Crystal record: Pd5SnGa (P4/mmm)

This crystal was modelled from Pd5SnGe (P4/mmm) by replacing Ge by Ga.

Method
VASP relaxed the cell in r2SCAN, with PBE PAW potentials (Ga_d, Pd, Sn_d), a 500 eV cutoff, Gaussian smearing of 0.1 eV. A copy was also relaxed with the machine-learned potential PET-OMAD-S.

Computing times, on virtual CPUs of a shared Intel Xeon server
Method | k-points | One run
r2SCAN (VASP) | 10×10×6 | 3.6 min on 2 CPUs
TASK (VASP) | 10×10×6 | 3.7 min on 2 CPUs
PET-OMAD-S | n/a | under 1 s on 1 CPU
One run is the wall time to compute the 7-atom cell from scratch, at fixed geometry with those k-points, plus any analysis of its bands, orbitals and charges, which differs between methods.

The density of states is a broadened average over interpolated bands, and can be 20% or more from the value at the Fermi level itself.

Structure
data_Pd5SnGa
_symmetry_space_group_name_H-M 'P4/mmm'
_symmetry_Int_Tables_number 123
_cell_length_a 4.064
_cell_length_b 4.064
_cell_length_c 6.871
_cell_angle_alpha 90
_cell_angle_beta 90
_cell_angle_gamma 90
loop_
_atom_site_label
_atom_site_fract_x
_atom_site_fract_y
_atom_site_fract_z
Ga1 0 0 0.5
Pd1 0 0 0
Pd2 0 0.5 0.2832
Sn1 0.5 0.5 0

Stability
At 0 K, PET-OMAD-S finds no imaginary vibration in a supercell of 56 atoms.

Properties
Property | r2SCAN | PET-OMAD-S
Formation energy (eV/atom) | −0.511 | −0.529
Volume per atom (Å³) | 16.21 | 15.84
Bulk modulus (GPa) | n/a | 157
Density of states at E_F (states/eV per atom) | 0.29 | n/a

It has no band gap in r2SCAN.